Orthorhombic TlIn4I4Br from first principles

This crystal was derived from TlIn4I5 (Immm) by replacing 20% of the I by Br in an ordered pattern.

Method
PBEsol: plane-wave DFT, gave the structure
HSE06: hybrid DFT, relaxed for itself
PET-MAD-S 1.6: machine-learned potential, relaxed for itself
r2SCAN: meta-GGA DFT, relaxed for itself

Computing times, on virtual CPUs of a shared Intel Xeon server
Method | k-points | One run
PBEsol | 6×6×6 | 2.3 min on 2 CPUs
r2SCAN | 6×6×6 | 2.2 min on 2 CPUs
DD-r2SCANH | 3×3×3 | 3.4 min on 2 CPUs
HSE06 | 4×4×4 | 3.7 min on 6 CPUs
PET-MAD-S 1.6 | n/a | under 1 s on 1 CPU
One run is the wall time to compute the 10-atom cell from scratch, at fixed geometry with those k-points, plus any analysis of its bands, orbitals and charges, which differs between methods. One run of DD-r2SCANH leaves out the run for its permittivity. Semilocal runs correct the energies, forces and stresses of HSE06 for a coarse k-mesh, and a single run's time leaves them out.

Spin-orbit coupling is left out of the properties listed below, though the crystal holds I and Tl. The formation energy's elemental references include the Br2 molecule and the I2 molecule. The HSE06 k-mesh is coarse, which can put its gap about 0.05 eV off.

Properties
Property | PBEsol | HSE06 | PET-MAD-S 1.6 | r2SCAN
Band gap (eV) | 0.90 | 1.94 | n/a | 1.53
Formation energy (eV/atom) | −0.608 | −0.651 | −0.708 | −0.706
Volume per atom (Å³) | 38.52 | 42.51 | 40.89 | 41.38
Bulk modulus (GPa) | 18 | n/a | n/a | n/a
Long-wavelength refractive index | n/a | n/a | n/a | 2.54
Shear modulus (GPa) | 7 | n/a | n/a | n/a

In PBEsol the gap is direct; the valence edge is mainly In s and I p.

Stability
At 0 K, PBEsol finds a vibration that is very soft or unstable.

Structure
The crystal is orthorhombic (Immm). Its primitive cell in POSCAR format:
TlIn4I4Br
1.0
-4.7913 0 0
0 6.7598 0
2.3957 -3.3799 -11.8938
In Br I Tl
4 1 4 1
Direct
0.7961 0.7961 0.5923
0.2039 0.2039 0.4077
0.5921 0.5921 0.1843
0.4079 0.4079 0.8157
0 0.5 0
0.397 0.897 0.794
0.603 0.103 0.206
0.1944 0.6944 0.3889
0.8056 0.3056 0.6111
0 0 0

Tl has 2 Br at 3.38 and 4 I at 3.43 Å.